Ag4Zn2Al (Cmmm)

The starting structure is a calculated one from the Alexandria database (agm005881447).

Structure relaxed by r2SCAN in our DFT code. Relaxed separately: the hybrid HSE06 (our DFT code), PBEsol (our DFT code) and the machine-learned potential PET-OMat-S.

Computing times, on virtual CPUs of a shared Intel Xeon server
Method | k-points | One run
r2SCAN (our DFT code) | 7×7×9 | 1.9 min on 1 CPU
r2SCAN (VASP) | 7×7×9 | not given
PBEsol (our DFT code) | 7×7×9 | 80 s on 1 CPU
OFR2 (VASP) | 7×7×9 | not given
r2SCAN+SOC (our DFT code) | 7×7×9 | 2.5 min on 2 CPUs
HSE03 (our DFT code) | 6×6×7 | 1.8 min on 4 CPUs
HSE06 (our DFT code) | 6×6×7 | 1.9 min on 4 CPUs
PET-OMat-S | n/a | under 1 s on 1 CPU
One run is the wall time to compute the 7-atom cell from scratch, at fixed geometry with those k-points, plus any analysis of its bands, orbitals and charges, which differs between methods.

HSE06 tends to make a metal's bands too wide and its moments too large, so a GGA is often nearer to measurement. The density of states is a broadened average over interpolated bands, and can be 20% or more from the value at the Fermi level itself.

{"space_group": "Cmmm (No. 65)", "abc_angstrom": [6.885, 8.411, 4.094], "angles": [90, 90, 90], "sites": [["Al", "2a", 0, 0, 0], ["Zn", "4j", 0, 0.2246, 0.5], ["Ag", "4e", 0.25, 0.25, 0], ["Ag", "4h", 0.2914, 0, 0.5]]}

Property | r2SCAN | HSE06 | PBEsol | PET-OMat-S
Formation energy (eV/atom) | 0.013 | 0.000 | −0.011 | −0.020
Volume per atom (Å³) | 16.93 | 17.54 | 16.53 | 17.55
Bulk modulus (GPa) | n/a | n/a | 102 | 80
Density of states at E_F (states/eV per atom) | 0.32 | 0.25 | 0.33 | n/a
Highest phonon at Γ (cm⁻¹) | n/a | n/a | 281 | 266

It has no band gap in r2SCAN. It has none in HSE03 or HSE06 either. With 9×9×12 k-points in place of 7×7×9, r2SCAN gives a density of states at E_F of 0.29 states/eV per atom.

At 0 K, PBEsol finds no imaginary vibration at the zone centre, though PET-OMat-S finds a vibration that is very soft or unstable.